Crystal record: NbMoS4 (Pmmn)

NbMoS4 was built from WMoS4 (Pmmn; itself made from WS2 by substitution) by replacing W by Nb.

How was it computed?
The geometry is from PBE+D3(BJ) (VASP, 450 eV cutoff) under symmetry constraints. Single-point runs followed with LAK (VASP).

Computing times, on virtual CPUs of a shared server
Method | k-points | One run
PBE+D3(BJ) (VASP) | 10×3×6 | 3.7 min on 4 CPUs
LAK (VASP) | 10×3×6 | 7.3 min on 8 CPUs
One run is the wall time to compute the 12-atom cell from scratch, at fixed geometry with those k-points, plus any analysis of its bands, orbitals and charges, which differs between methods.

The density of states is a broadened average over interpolated bands, and can be 20% or more from the value at the Fermi level itself. The orbitals' densities at the program's own Fermi level add up to more than the PBE+D3(BJ) density of states. Two such values in three are over 10% too low, and some by half. The formation energy's elemental references include the S8 molecule.

Where are the atoms?
The crystal is orthorhombic (Pmmn). Its primitive cell in extended XYZ format, in Å:
12
Lattice="3.2332 0 0 0 11.8649 0 0 0 5.6028" pbc="T T T"
S 0 1.568 5.103
S 1.617 7.5 0.5
S 0 10.297 5.103
S 1.617 4.365 0.5
S 1.617 1.54 2.357
S 0 7.472 3.246
S 1.617 10.325 2.357
S 0 4.393 3.246
Mo 1.617 5.932 2.327
Mo 0 0 3.275
Nb 0 5.932 5.163
Nb 1.617 0 0.44

What does the calculation predict?
Property | Method and value
Formation energy (eV/atom) | PBE+D3(BJ) gives −1.077
Volume per atom (Å³) | PBE+D3(BJ) gives 17.91
Density of states within 0.4 eV of E_F (states/eV per atom) | PBE+D3(BJ) gives 0.45, LAK gives 0.41

It has no band gap in PBE+D3(BJ), and the states at the Fermi level are mainly Mo d, Nb d and S p. The tight-binding model GFN1-xTB has no result, as it relaxes the crystal to another structure.